TiTaMo (Imma)

The starting structure is that of TaV2 (Fd-3m), with V replaced by equal parts of Ti and Mo in one ordered arrangement.

VASP relaxed the cell in PBEsol, with PBE PAW potentials (Ti_sv, Mo_sv, Ta_pv), a 450 eV cutoff, Gaussian smearing of 0.1 eV. A copy was also relaxed with the machine-learned potential PET-OMat-S.

Computing times, on virtual CPUs of a shared server
Method | k-points | One run
PBEsol (VASP) | 11×11×11 | 3 min on 2 CPUs
r2SCAN+rVV10 (VASP) | 11×11×11 | 4.9 min on 12 CPUs
PET-OMat-S | n/a | under 1 s on 1 CPU
One run is the wall time to compute the 6-atom cell from scratch, at fixed geometry with those k-points, plus any analysis of its bands, orbitals and charges, which differs between methods.

The density of states is a broadened average over interpolated bands, and can be 20% or more from the value at the Fermi level itself. The k-mesh alone can make changes of about 3% in the density of states, so its trend here is hardly resolved.

Formation energy (eV/atom): PBEsol gives −0.063, PET-OMat-S gives −0.058
Volume per atom (Å³): PBEsol gives 16.46, PET-OMat-S gives 16.99
Bulk modulus (GPa): PET-OMat-S gives 197
Density of states at E_F (states/eV per atom): PBEsol gives 0.85

It has no band gap in PBEsol, and the states at the Fermi level are mainly Ti d and Ta d.

At 0 K, PET-OMat-S finds no imaginary vibration in a supercell of 48 atoms.

The crystal is orthorhombic (Imma). Its primitive cell in JSON:
{"lattice_angstrom": [[-2.5369, 3.6581, -2.6599], [2.5369, 3.6581, 2.6599], [2.5369, -3.6581, -2.6599]], "species": ["Ti", "Ti", "Mo", "Mo", "Ta", "Ta"], "fractional": [[0.0, 0.5, 0.5], [0.5, 0.5, 0.0], [0.0, 0.5, 0.0], [0.0, 0.0, 0.5], [0.3754, 0.1254, 0.25], [0.6246, 0.8746, 0.75]]}